Relaxed structures: Hg3Zn3STe5

The amount of Cu in Hg3Zn3STe5 was varied, by putting it in place of one Zn atom (site 2 of 3) in cells of 36 and 24 atoms. In each cell the atoms and the lattice relaxed.

Hg3Zn3STe5 (P3m1), relaxed in r2SCAN (VASP):
{"group": "P3m1", "cell": {"a": 4.397, "c": 21.8}, "sites": [["Hg", "1b", "1/3", "2/3", 0.008], ["Hg", "1c", "2/3", "1/3", 0.1593], ["Hg", "1c", "2/3", "1/3", 0.504], ["S", "1b", "1/3", "2/3", 0.1247], ["Te", "1b", "1/3", "2/3", 0.45], ["Te", "1b", "1/3", "2/3", 0.7937], ["Te", "1c", "2/3", "1/3", 0.29], ["Te", "1c", "2/3", "1/3", 0.6328], ["Te", "1c", "2/3", "1/3", 0.9543], ["Zn", "1b", "1/3", "2/3", 0.3282], ["Zn", "1b", "1/3", "2/3", 0.6718], ["Zn", "1c", "2/3", "1/3", 0.833]]}

Hg3Zn3STe5 (P3m1), relaxed in PBEsol (Quantum ESPRESSO):
{"group": "P3m1", "cell": {"a": 4.362, "c": 21.63}, "sites": [["Hg", "1b", "1/3", "2/3", 0.0087], ["Hg", "1c", "2/3", "1/3", 0.1586], ["Hg", "1c", "2/3", "1/3", 0.5041], ["S", "1b", "1/3", "2/3", 0.125], ["Te", "1b", "1/3", "2/3", 0.4499], ["Te", "1b", "1/3", "2/3", 0.7939], ["Te", "1c", "2/3", "1/3", 0.2897], ["Te", "1c", "2/3", "1/3", 0.6329], ["Te", "1c", "2/3", "1/3", 0.9545], ["Zn", "1b", "1/3", "2/3", 0.3279], ["Zn", "1b", "1/3", "2/3", 0.6719], ["Zn", "1c", "2/3", "1/3", 0.833]]}

Hg3Zn3STe5 (P3m1), relaxed in LDA (CP2K):
{"group": "P3m1", "cell": {"a": 4.327, "c": 21.464}, "sites": [["Hg", "1b", "1/3", "2/3", 0.0087], ["Hg", "1c", "2/3", "1/3", 0.1585], ["Hg", "1c", "2/3", "1/3", 0.5041], ["S", "1b", "1/3", "2/3", 0.1252], ["Te", "1b", "1/3", "2/3", 0.4497], ["Te", "1b", "1/3", "2/3", 0.794], ["Te", "1c", "2/3", "1/3", 0.2896], ["Te", "1c", "2/3", "1/3", 0.633], ["Te", "1c", "2/3", "1/3", 0.9545], ["Zn", "1b", "1/3", "2/3", 0.3277], ["Zn", "1b", "1/3", "2/3", 0.6719], ["Zn", "1c", "2/3", "1/3", 0.8331]]}

Cu substituting for Zn (site 2 of 3) in Hg3Zn3STe5 (P3m1), 11.1% Cu, relaxed in r2SCAN (VASP):
{"group": "P31m", "cell": {"a": 7.564, "c": 21.845}, "sites": [["Cu", "1a", 0, 0, 0.3284], ["Hg", "1a", 0, 0, 0.9928], ["Hg", "2b", "1/3", "2/3", 0.9915], ["Hg", "3c", 0, 0.6653, 0.4918], ["Hg", "3c", 0, 0.6676, 0.8394], ["S", "1a", 0, 0, 0.8763], ["S", "2b", "1/3", "2/3", 0.8755], ["Te", "1a", 0, 0, 0.2097], ["Te", "1a", 0, 0, 0.5495], ["Te", "2b", "1/3", "2/3", 0.2077], ["Te", "2b", "1/3", "2/3", 0.55], ["Te", "3c", 0, 0.6658, 0.0471], ["Te", "3c", 0, 0.6669, 0.71], ["Te", "3c", 0, 0.6749, 0.3658], ["Zn", "1a", 0, 0, 0.6702], ["Zn", "2b", "1/3", "2/3", 0.3309], ["Zn", "2b", "1/3", "2/3", 0.6706], ["Zn", "3c", 0, 0.6706, 0.1696]]}

Cu substituting for Zn (site 2 of 3) in Hg3Zn3STe5 (P3m1), 11.1% Cu, relaxed in PBEsol (Quantum ESPRESSO):
{"group": "P31m", "cell": {"a": 7.503, "c": 21.685}, "sites": [["Cu", "1a", 0, 0, 0.328], ["Hg", "1a", 0, 0, 0.9914], ["Hg", "2b", "1/3", "2/3", 0.9906], ["Hg", "3c", 0, 0.6651, 0.4919], ["Hg", "3c", 0, 0.6672, 0.8407], ["S", "1a", 0, 0, 0.8756], ["S", "2b", "1/3", "2/3", 0.875], ["Te", "1a", 0, 0, 0.2097], ["Te", "1a", 0, 0, 0.5494], ["Te", "2b", "1/3", "2/3", 0.2078], ["Te", "2b", "1/3", "2/3", 0.55], ["Te", "3c", 0, 0.6661, 0.047], ["Te", "3c", 0, 0.6671, 0.7103], ["Te", "3c", 0, 0.6758, 0.3654], ["Zn", "1a", 0, 0, 0.6704], ["Zn", "2b", "1/3", "2/3", 0.331], ["Zn", "2b", "1/3", "2/3", 0.6712], ["Zn", "3c", 0, 0.6702, 0.1694]]}

Cu substituting for Zn (site 2 of 3) in Hg3Zn3STe5 (P3m1), 11.1% Cu, relaxed in LDA (CP2K):
{"group": "P31m", "cell": {"a": 7.447, "c": 21.511}, "sites": [["Cu", "1a", 0, 0, 0.6721], ["Hg", "1a", 0, 0, 0.0087], ["Hg", "2b", "1/3", "2/3", 0.0093], ["Hg", "3c", 0, 0.3329, 0.1592], ["Hg", "3c", 0, 0.335, 0.5078], ["S", "1a", 0, 0, 0.1247], ["S", "2b", "1/3", "2/3", 0.1252], ["Te", "1a", 0, 0, 0.4506], ["Te", "1a", 0, 0, 0.7906], ["Te", "2b", "1/3", "2/3", 0.4498], ["Te", "2b", "1/3", "2/3", 0.7923], ["Te", "3c", 0, 0.3246, 0.6346], ["Te", "3c", 0, 0.3329, 0.2896], ["Te", "3c", 0, 0.3338, 0.9532], ["Zn", "1a", 0, 0, 0.3296], ["Zn", "2b", "1/3", "2/3", 0.3285], ["Zn", "2b", "1/3", "2/3", 0.669], ["Zn", "3c", 0, 0.33, 0.8308]]}

Cu substituting for Zn (site 2 of 3) in Hg3Zn3STe5 (P3m1), 16.7% Cu, relaxed in r2SCAN (VASP):
24
Lattice="4.3712 0 0 -2.1856 3.7855 0 0 0 43.5377" pbc="T T T"
Hg 0 2.524 0.222
S 0 2.524 2.75
Hg 2.186 1.262 3.552
Te 2.186 1.262 6.378
Zn 0 2.524 7.243
Te 0 2.524 9.878
Hg 2.186 1.262 11.166
Te 2.186 1.262 13.914
Cu 0 2.524 14.542
Te 0 2.524 17.17
Zn 2.186 1.262 17.997
Te 2.186 1.262 20.676
Hg 0 2.524 21.869
S 0 2.524 24.415
Hg 2.186 1.262 25.19
Te 2.186 1.262 28.034
Zn 0 2.524 28.88
Te 0 2.524 31.53
Hg 2.186 1.262 32.727
Te 2.186 1.262 35.529
Zn 0 2.524 36.392
Te 0 2.524 39.046
Zn 2.186 1.262 39.915
Te 2.186 1.262 42.555

Cu substituting for Zn (site 2 of 3) in Hg3Zn3STe5 (P3m1), 16.7% Cu, relaxed in PBEsol (Quantum ESPRESSO):
24
Lattice="4.3356 0 0 -2.1678 3.7547 0 0 0 43.1864" pbc="T T T"
Hg 0 2.503 0.249
S 0 2.503 2.749
Hg 2.168 1.252 3.517
Te 2.168 1.252 6.332
Zn 0 2.503 7.188
Te 0 2.503 9.808
Hg 2.168 1.252 11.077
Te 2.168 1.252 13.813
Cu 0 2.503 14.418
Te 0 2.503 17.015
Zn 2.168 1.252 17.845
Te 2.168 1.252 20.497
Hg 0 2.503 21.7
S 0 2.503 24.215
Hg 2.168 1.252 24.959
Te 2.168 1.252 27.792
Zn 0 2.503 28.631
Te 0 2.503 31.267
Hg 2.168 1.252 32.462
Te 2.168 1.252 35.243
Zn 0 2.503 36.099
Te 0 2.503 38.738
Zn 2.168 1.252 39.601
Te 2.168 1.252 42.224

Cu substituting for Zn (site 2 of 3) in Hg3Zn3STe5 (P3m1), 16.7% Cu, relaxed in LDA (CP2K):
24
Lattice="4.3029 0 0 -2.1514 3.7264 0 0 0 42.8749" pbc="T T T"
Hg 0 2.484 0.241
S 0 2.484 2.726
Hg 2.151 1.242 3.477
Te 2.151 1.242 6.273
Zn 0 2.484 7.119
Te 0 2.484 9.722
Hg 2.151 1.242 10.979
Te 2.151 1.242 13.702
Cu 0 2.484 14.316
Te 0 2.484 16.901
Zn 2.151 1.242 17.728
Te 2.151 1.242 20.36
Hg 0 2.484 21.553
S 0 2.484 24.052
Hg 2.151 1.242 24.785
Te 2.151 1.242 27.597
Zn 0 2.484 28.429
Te 0 2.484 31.046
Hg 2.151 1.242 32.234
Te 2.151 1.242 34.996
Zn 0 2.484 35.845
Te 0 2.484 38.463
Zn 2.151 1.242 39.318
Te 2.151 1.242 41.919
